Trigonal BiAlSe2Te from first principles

This crystal was derived from SbGaSe2Te (R3m; itself made from Sb2Se2Te by substitution) by replacing Sb by Bi, then replacing Ga by Al.

How was it computed?
PBE+D3(BJ): plane-wave DFT (VASP), gave the structure
PET-MAD-S 1.6+D3(BJ): machine-learned potential, relaxed for itself
LAK: meta-GGA DFT (VASP), at the PBE+D3(BJ) geometry

Computing times, on virtual CPUs of a shared server
Method | k-points | One run
PBE+D3(BJ) (VASP) | 7×7×7 | 67 s on 1 CPU
LAK (VASP) | 7×7×7 | 4.2 min on 1 CPU
PET-MAD-S 1.6+D3(BJ) | n/a | under 1 s on 1 CPU
One run is the wall time to compute the 5-atom cell from scratch, at fixed geometry with those k-points, plus any analysis of its bands, orbitals and charges, which differs between methods.

Spin-orbit coupling is left out of the properties listed below, though the crystal holds Bi and Te. In PBE+D3(BJ), the conduction edge lies off the points of symmetry and was only roughly located, which at times puts the electron mass 10% or more off.

Where are the atoms?
The crystal is trigonal, R3m (No. 160, hexagonal axes), with a = 3.991 Å, c = 28.598 Å. Its sites are Al 3a (0, 0, 0.5980); Se 3a (0, 0, 0.9850), 3a (0, 0, 0.7815); Bi 3a (0, 0, 0.3911); Te 3a (0, 0, 0.2153). Al has 3 Se at 2.77 and 3 Te at 2.70 Å; Bi has 6 Se at 2.82 to 3.11 Å.

What does the calculation predict?
Property | PBE+D3(BJ) | PET-MAD-S 1.6+D3(BJ) | LAK
Band gap (eV) | 0.43 | n/a | 0.78
Formation energy (eV/atom) | −0.422 | −0.514 | n/a
Volume per atom (Å³) | 26.30 | 26.80 | n/a
Harmonic-mean electron mass (m_e) | 0.229 | n/a | n/a

In PBE+D3(BJ) the gap is indirect; the valence edge is mainly Se p and Te p; the conduction edge is mainly Bi p, Al s and Se p.

What is known of its stability?
At 0 K, PET-MAD-S 1.6+D3(BJ) finds it unstable against strain.